Monoclinic NaMgAlO3 from first principles

NaMgAlO3 was derived from NaMgBO3 (C2/c) by replacing B by Al.

Method
We optimised the atoms and lattice with plane-wave r2SCAN in our DFT code, keeping the symmetry. We then ran the hybrid HSE06+D3(BJ)-ATM (our DFT code) on the result. For comparison we relaxed it with PBEsol (our DFT code).

Computing times, on virtual CPUs of a shared Intel Xeon (Granite Rapids) server
Method | k-points | One run
r2SCAN (our DFT code) | 8×8×6 | 3.2 min on 2 CPUs
r2SCAN (VASP) | 8×8×6 | not given
PBEsol (our DFT code) | 8×8×6 | 1.8 min on 1 CPU
HSE06+D3(BJ)-ATM (our DFT code) | 5×5×4 | 2.4 min on 4 CPUs
One run is the wall time to compute the 12-atom cell from scratch, at fixed geometry with those k-points, plus any analysis of its bands, orbitals and charges, which differs between methods.

The cell's proportions changed by 28% as it relaxed. A machine-learned potential finds that this structure, once disturbed, distorts and gains at least 163 meV per atom.

Structure
data_NaMgAlO3
_symmetry_space_group_name_H-M 'C2/c'
_symmetry_Int_Tables_number 15
_cell_length_a 5.507
_cell_length_b 9.622
_cell_length_c 5.541
_cell_angle_alpha 90
_cell_angle_beta 112.24
_cell_angle_gamma 90
loop_
_atom_site_label
_atom_site_fract_x
_atom_site_fract_y
_atom_site_fract_z
Al1 0 0.3425 0.25
O1 0.233 0.4131 0.157
O2 0 0.1646 0.25
Na1 0 0.6985 0.25
Mg1 0 0 0

Properties
Band gap (eV): r2SCAN gives 3.36, HSE06+D3(BJ)-ATM gives 4.26, PBEsol gives 2.54
Formation energy (eV/atom): r2SCAN gives −2.515, PBEsol gives −2.321
Volume per atom (Å³): r2SCAN gives 11.32, PBEsol gives 11.34
Harmonic-mean electron mass (m_e): r2SCAN gives 0.375, PBEsol gives 0.340
Highest TO phonon at Γ (cm⁻¹): PBEsol gives 889

In r2SCAN the gap is nearly direct; the valence edge is mainly O p; the conduction edge is mainly Na s and O s.

Stability
At 0 K, PBEsol finds it unstable, with imaginary vibration at the zone centre (down to 145i cm⁻¹).